Relaxed structures: AlGaMgO4

One point defect at a time was put into AlGaMgO4: O vacancy (next to 3 Ga); Li interstitial. The perfect cell has 28 atoms. Its lattice was held, and the atoms relaxed.

A neutral O vacancy (next to 3 Ga) in AlGaMgO4 (R3m), 28-atom cell, relaxed in PBEsol (VASP):
{"group": "R3m", "cell": {"a": 6.292, "c": 25.321}, "sites": [["Al", "3a", 0, 0, 0.9986], ["Al", "9b", 0.0048, 0.5024, 0.9956], ["Ga", "3a", 0, 0, 0.2142], ["Ga", "9b", 0.1821, 0.3641, 0.5485], ["Mg", "3a", 0, 0, 0.7723], ["Mg", "9b", 0.1675, 0.335, 0.1133], ["O", "3a", 0, 0, 0.1356], ["O", "3a", 0, 0, 0.2946], ["O", "3a", 0, 0, 0.6953], ["O", "9b", 0.1679, 0.3359, 0.034], ["O", "9b", 0.1697, 0.3393, 0.2144], ["O", "9b", 0.1728, 0.3457, 0.4695], ["O", "9b", 0.1737, 0.3474, 0.6275]]}

A neutral Li interstitial in AlGaMgO4 (R3m), 28-atom cell, relaxed in PBEsol (VASP):
{"group": "R3m", "cell": {"a": 6.292, "c": 25.321}, "sites": [["Al", "3a", 0, 0, 0.493], ["Al", "9b", 0.0114, 0.5057, 0.4999], ["Ga", "3a", 0, 0, 0.7177], ["Ga", "9b", 0.1703, 0.3407, 0.0408], ["Li", "3a", 0, 0, 0.1052], ["Mg", "3a", 0, 0, 0.2732], ["Mg", "9b", 0.0056, 0.5028, 0.2765], ["O", "3a", 0, 0, 0.1983], ["O", "3a", 0, 0, 0.386], ["O", "3a", 0, 0, 0.6369], ["O", "3a", 0, 0, 0.7961], ["O", "9b", 0.0046, 0.5023, 0.7961], ["O", "9b", 0.1683, 0.3365, 0.9651], ["O", "9b", 0.1683, 0.3366, 0.5333], ["O", "9b", 0.1705, 0.341, 0.7157]]}
